Computed properties of MgZnCd4O6 (C2)

This crystal was derived from MgZn5O6 (C2; itself made from ZnO by substitution) by replacing 80% of the Zn by Cd in an ordered pattern.

Structure relaxed by PBEsol in the program VASP. Also run on that structure: the hybrid HSE06@PBE (GPAW). Relaxed separately: the machine-learned potential SevenNet-0+D3(BJ).

Computing times, on virtual CPUs of a shared server
Method | k-points | One run
PBEsol (VASP) | 6×6×4 | not given
HSE06@PBE (GPAW) | 4×4×2 | 5.3 min on 8 CPUs
SevenNet-0+D3(BJ) | n/a | under 1 s on 1 CPU
One run is the wall time to compute the 12-atom cell from scratch, at fixed geometry with those k-points, plus any analysis of its bands, orbitals and charges, which differs between methods.

The crystal is monoclinic (C2). Its primitive cell in POSCAR format:
MgZnCd4O6
1.0
5.4781 -2.4689 0.0231
5.4781 2.4689 0.0231
-2.1635 0 6.4912
O Mg Zn Cd
6 1 1 4
Direct
0.9284 0.3805 0.0776
0.6195 0.0716 0.9224
0.2119 0.7886 0.7492
0.9262 0.383 0.5771
0.617 0.0738 0.4229
0.2114 0.7881 0.2508
0.999 0.001 0.5
0.0047 0.9953 0
0.6597 0.6669 0.8323
0.3309 0.3419 0.6687
0.6581 0.6691 0.3313
0.3331 0.3403 0.1677

Mg has 4 O at 1.96 to 2.00 Å; Zn has 4 O at 1.97 to 2.00 Å; Cd has 4 O at 2.19 to 2.20 Å.

Property | Method and value
Band gap (eV) | PBEsol gives 0.15, HSE06@PBE gives 1.59
Formation energy (eV/atom) | PBEsol gives −1.362, SevenNet-0+D3(BJ) gives −1.382
Volume per atom (Å³) | PBEsol gives 14.65, SevenNet-0+D3(BJ) gives 15.00
Bulk modulus (GPa) | SevenNet-0+D3(BJ) gives 107

The PBEsol gap is so narrow that the bands may be crossed or inverted.

At 0 K, SevenNet-0+D3(BJ) finds no imaginary vibration at the zone centre. Its PBEsol energy of mixing from MgZn5O6 and MgCd5O6 in the C2 structure is +7 meV/atom.